Relaxed structures: ZrSnSSe3

In ZrSnSSe3, one Zr atom in 6 (site 2 of 2) was replaced by Nb, Hf or Ta. All runs used one cell of 36 atoms, in which the atoms and the lattice relaxed.

ZrSnSSe3 (Cm), relaxed in PBE+D3(BJ) (VASP):
{"group": "Cm", "cell": {"a": 13.74, "b": 3.757, "c": 13.066, "beta": 118.77}, "sites": [["S", "2a", 0.1141, 0.5, 0.6368], ["S", "2a", 0.3821, 0, 0.8508], ["Se", "2a", 0.1323, 0, 0.4077], ["Se", "2a", 0.1327, 0.5, 0.1462], ["Se", "2a", 0.1392, 0, 0.8979], ["Se", "2a", 0.3627, 0, 0.35], ["Se", "2a", 0.3669, 0.5, 0.6077], ["Se", "2a", 0.3688, 0.5, 0.1011], ["Sn", "2a", 0.004, 0.5, 0.2533], ["Sn", "2a", 0.4975, 0.5, 0.9951], ["Zr", "2a", 0.0087, 0.5, 0.751], ["Zr", "2a", 0.4911, 0.5, 0.5025]]}

Nb substituting for Zr (site 2 of 2) in ZrSnSSe3 (Cm), 1 in 6, spin-polarized, relaxed in PBE+D3(BJ) (VASP):
36
Lattice="6.848 5.5936 -0.1981 -6.848 5.5936 0.1981 0.8138 5.5936 11.3863" pbc="T T T"
Se 4.409 5.594 1.002
Se -2.443 3.732 1.196
Se -2.443 7.455 1.196
Se 0.926 1.876 1.641
Se 0.926 9.312 1.641
Se 0.929 5.594 1.669
Sn 5.356 7.467 2.728
Sn -1.491 5.594 2.935
Sn -1.492 9.314 2.926
Se 2.857 7.451 3.954
Se -3.976 5.594 4.134
Se -3.992 9.33 4.152
Se -0.636 3.735 4.702
Se -0.636 7.453 4.702
Se -0.637 11.187 4.668
Zr 3.737 9.3 5.643
Zr 3.745 5.594 5.708
Zr -3.112 7.481 5.841
Se 1.361 5.594 6.843
Se 1.353 9.406 6.88
Se 1.353 12.968 6.88
S 4.596 7.474 7.209
S 4.612 11.187 7.243
S -2.252 9.307 7.407
Nb 2.529 11.187 8.386
Zr 2.394 7.487 8.49
Zr -4.454 9.294 8.688
S 0.201 11.187 9.634
S 0.073 7.461 9.661
S 0.073 14.914 9.661
Se 3.307 9.402 10.104
Se 3.307 12.972 10.104
Se -3.537 11.187 10.339
Sn 0.796 5.594 11.318
Sn 0.778 9.337 11.322
Sn 0.778 13.037 11.322

Hf substituting for Zr (site 2 of 2) in ZrSnSSe3 (Cm), 1 in 6, relaxed in PBE+D3(BJ) (VASP):
36
Lattice="6.8689 5.6323 -0.1629 -6.8689 5.6323 0.1629 0.8771 5.6323 11.435" pbc="T T T"
Se 4.461 5.632 1.058
Se -2.401 3.753 1.211
Se -2.401 7.512 1.211
Se 0.953 1.874 1.654
Se 0.95 5.632 1.656
Se 0.953 9.39 1.654
Sn 5.408 7.511 2.775
Sn -1.463 5.632 2.933
Sn -1.461 9.386 2.938
Se 2.885 7.514 3.942
Se -3.981 5.632 4.105
Se -3.984 9.383 4.105
Se -0.627 3.759 4.686
Se -0.627 7.506 4.686
Se -0.628 11.265 4.686
Zr 3.73 5.632 5.663
Zr 3.736 9.39 5.672
Zr -3.133 7.507 5.835
Se 1.396 5.632 6.931
Se 1.396 9.396 6.935
Se 1.396 13.134 6.935
S 4.618 7.509 7.182
S 4.599 11.265 7.207
S -2.251 9.388 7.345
Zr 2.486 7.509 8.545
Hf 2.463 11.265 8.534
Zr -4.383 9.388 8.708
S 0.152 7.509 9.748
S 0.167 11.265 9.737
S 0.152 15.02 9.748
Se 3.398 9.407 10.186
Se 3.398 13.122 10.186
Se -3.466 11.265 10.364
Sn 0.872 5.632 11.381
Sn 0.889 9.385 11.379
Sn 0.889 13.144 11.379

Ta substituting for Zr (site 2 of 2) in ZrSnSSe3 (Cm), 1 in 6, relaxed in PBE+D3(BJ) (VASP):
36
Lattice="6.8598 5.597 -0.208 -6.8598 5.597 0.208 0.7987 5.597 11.3865" pbc="T T T"
Se 4.415 5.597 0.995
Se -2.443 3.736 1.191
Se -2.443 7.458 1.191
Se 0.929 1.874 1.64
Se 0.929 9.32 1.64
Se 0.93 5.597 1.661
Sn 5.363 7.473 2.72
Sn -1.497 5.597 2.934
Sn -1.497 9.318 2.928
Se 2.861 7.456 3.964
Se -3.976 5.597 4.153
Se -3.998 9.335 4.172
Se -0.644 3.74 4.705
Se -0.644 7.454 4.705
Se -0.647 11.194 4.672
Zr 3.748 9.302 5.64
Zr 3.761 5.597 5.709
Zr -3.112 7.489 5.848
Se 1.352 5.597 6.821
Se 1.347 9.415 6.868
Se 1.347 12.973 6.868
S 4.595 7.478 7.222
S 4.589 11.194 7.278
S -2.265 9.313 7.43
Ta 2.488 11.194 8.384
Zr 2.378 7.474 8.477
Zr -4.482 9.317 8.685
S 0.193 11.194 9.628
S 0.061 7.465 9.665
S 0.061 14.924 9.665
Se 3.284 9.41 10.08
Se 3.284 12.978 10.08
Se -3.567 11.194 10.336
Sn 0.772 5.597 11.325
Sn 0.764 9.336 11.327
Sn 0.764 13.052 11.327
